Crystal record: La2AsTe (R-3m)

The starting structure is a calculated one from the Alexandria database (agm003186243).

How was it computed?
The geometry is from r2SCAN (500 eV cutoff) under symmetry constraints. Values from the hybrid HSE06 follow a separate relaxation.

Computing times, on virtual CPUs of a shared AMD EPYC server
Method | k-points | One run
r2SCAN | 9×9×9 | 54 s on 1 CPU
r2SCAN+SOC | 9×9×9 | 80 s on 2 CPUs
HSE06 | 7×7×7 | 43 s on 4 CPUs
One run is the wall time to compute the 4-atom cell from scratch, at fixed geometry with those k-points, plus any analysis of its bands, orbitals and charges, which differs between methods.

The plasma energy is the unscreened one, from the bands' slopes on the Fermi surface, which was sampled on a fine grid of its own, and not on the k-mesh. It is not the plasmon's energy, which is shifted by transitions between bands. Among metals that have been measured, Drude fits to optical data mostly come within 10% of such values for simple and noble metals. They are up to about 40% lower for transition metals and their compounds, and lower still for strongly correlated ones. The mean over directions is a root mean square. The resistivity is only the part that phonons cause in a perfect, ordered crystal, by the Boltzmann equation with harmonic phonons and no thermal expansion. In tests, half of 74 compounds measured 1.1 to 2 times r2SCAN's value, or 1.2 to 2.1 times PBEsol's, in part from their defects. A quarter measured more, carbides often several times as much, and a few about a third less than was computed. The mean over directions is the inverse of the mean conductivity, and is near a polycrystal's value. HSE06 tends to make a metal's bands too wide and its moments too large, so a GGA is often nearer to measurement.

Where are the atoms?
The crystal is trigonal (R-3m). Its primitive cell in fractional coordinates:
a, b, c = 4.446, 4.446, 7.894 Å; α, β, γ = 106.36°, 106.36°, 60°
As 0 0 0
Te 0.5 0.5 0.5
La 0.2591 0.2591 0.7772
La 0.7409 0.7409 0.2228

What does the calculation predict?
Method | Formation energy (eV/atom) | Volume per atom (Å³) | Resistivity from phonons at 300 K (mean over directions), in μΩ cm | Drude plasma energy (mean over directions), in eV
r2SCAN | −1.910 | 31.95 | 29.0 | 3.53
HSE06 | −1.891 | 31.53 | n/a | n/a

It has no band gap in r2SCAN, and the states at the Fermi level are mainly La d. It has none in HSE06 either.

What is known of its stability?
At 0 K, r2SCAN finds no imaginary vibration in a supercell of 256 atoms.